Computed properties of HgAsP (I212121)

This crystal was modelled from CdAsP (I212121) by replacing Cd by Hg.

How was it computed?
We optimised the atoms and lattice with plane-wave r2SCAN in VASP, keeping the symmetry. For comparison we relaxed it with PBEsol (VASP) and the machine-learned potential PET-OMat-S.

Computing times, on virtual CPUs of a shared AMD EPYC server
Method | k-points | One run
r2SCAN (VASP) | 9×9×9 | not given
r2SCAN (GPAW) | 9×9×9 | 6.8 min on 8 CPUs
PBEsol (VASP) | 9×9×9 | not given
r2SCAN+rVV10 (VASP) | 9×9×9 | not given
mBEEF (VASP) | 9×9×9 | not given
HSE06 (VASP) | 8×8×8 | not given
PET-OMat-S | n/a | under 1 s on 1 CPU
One run is the wall time to compute the 6-atom cell from scratch, at fixed geometry with those k-points, plus any analysis of its bands, orbitals and charges, which differs between methods. HSE06 (VASP) takes its exact exchange from every second k-point along each axis.

A machine-learned potential finds that this structure, once disturbed, distorts and gains at least 18 meV per atom. The formation energy's elemental references include orthorhombic P. The density of states is a broadened average over interpolated bands, and can be 20% or more from the value at the Fermi level itself.

What does the calculation predict?
Property | r2SCAN | PBEsol | PET-OMat-S
Formation energy (eV/atom) | 0.050 | 0.062 | 0.086
Volume per atom (Å³) | 24.30 | 23.55 | 25.69
Density of states at E_F (states/eV per atom) | 0.09 | 0.11 | n/a

It has no band gap in r2SCAN. It has none in HSE06 either.

What is known of its stability?
At 0 K, PET-OMat-S finds a vibration that is very soft or unstable. In r2SCAN it is unstable against its elements.

Where are the atoms?
data_HgAsP
_symmetry_space_group_name_H-M 'I212121'
_symmetry_Int_Tables_number 24
_cell_length_a 4.672
_cell_length_b 7.629
_cell_length_c 8.18
_cell_angle_alpha 90
_cell_angle_beta 90
_cell_angle_gamma 90
loop_
_atom_site_label
_atom_site_fract_x
_atom_site_fract_y
_atom_site_fract_z
P1 0 0.25 0.3308
As1 0.25 0.9409 0
Hg1 0.6378 0 0.25